Computed properties of Ge4SSe3 (Pmm2)

This crystal was derived from Pb4SSe3 (Pmm2; itself made from PbSe by substitution) by replacing Pb by Ge.

How was it computed?
Structure relaxed by rev-vdW-DF2 in the program VASP. Also run on that structure: the hybrid PBE0@PBE (GPAW) and r2SCAN+rVV10 (VASP).

Computing times, on virtual CPUs of a shared server
Method | k-points | One run
rev-vdW-DF2 (VASP) | 10×9×4 | not given
r2SCAN+rVV10 (VASP) | 10×9×4 | not given
PBE0@PBE (GPAW) | 6×5×2 | 4.5 min on 2 CPUs
One run is the wall time to compute the 8-atom cell from scratch, at fixed geometry with those k-points, plus any analysis of its bands, orbitals and charges, which differs between methods.

A machine-learned potential finds that this structure, once disturbed, distorts and gains at least 22 meV per atom. The PBE0@PBE k-mesh misses a band edge, which was reached by a step of 0.28 eV along the rev-vdW-DF2 bands. The formation energy's elemental references include the S8 molecule.

What does the calculation predict?
Property | Method and value
Band gap (eV) | rev-vdW-DF2 gives 0.39, PBE0@PBE gives 1.38, r2SCAN+rVV10 gives 0.54
Formation energy (eV/atom) | rev-vdW-DF2 gives −0.250
Volume per atom (Å³) | rev-vdW-DF2 gives 22.30
Harmonic-mean electron mass (m_e) | r2SCAN+rVV10 gives 0.242

In rev-vdW-DF2 the gap is indirect; the valence edge is mainly Se p and Ge s; the conduction edge is mainly Ge p.

Where are the atoms?
The crystal is orthorhombic, Pmm2 (No. 25), with a = 3.985 Å, b = 4.011 Å, c = 11.159 Å. Its sites are S 1b (0, 1/2, 0.1425); Se 1c (1/2, 0, 0.3599), 1d (1/2, 1/2, 0.6381), 1a (0, 0, 0.8660); Ge 1c (1/2, 0, 0.1339), 1d (1/2, 1/2, 0.8652), 1a (0, 0, 0.6386), 1b (0, 1/2, 0.3558).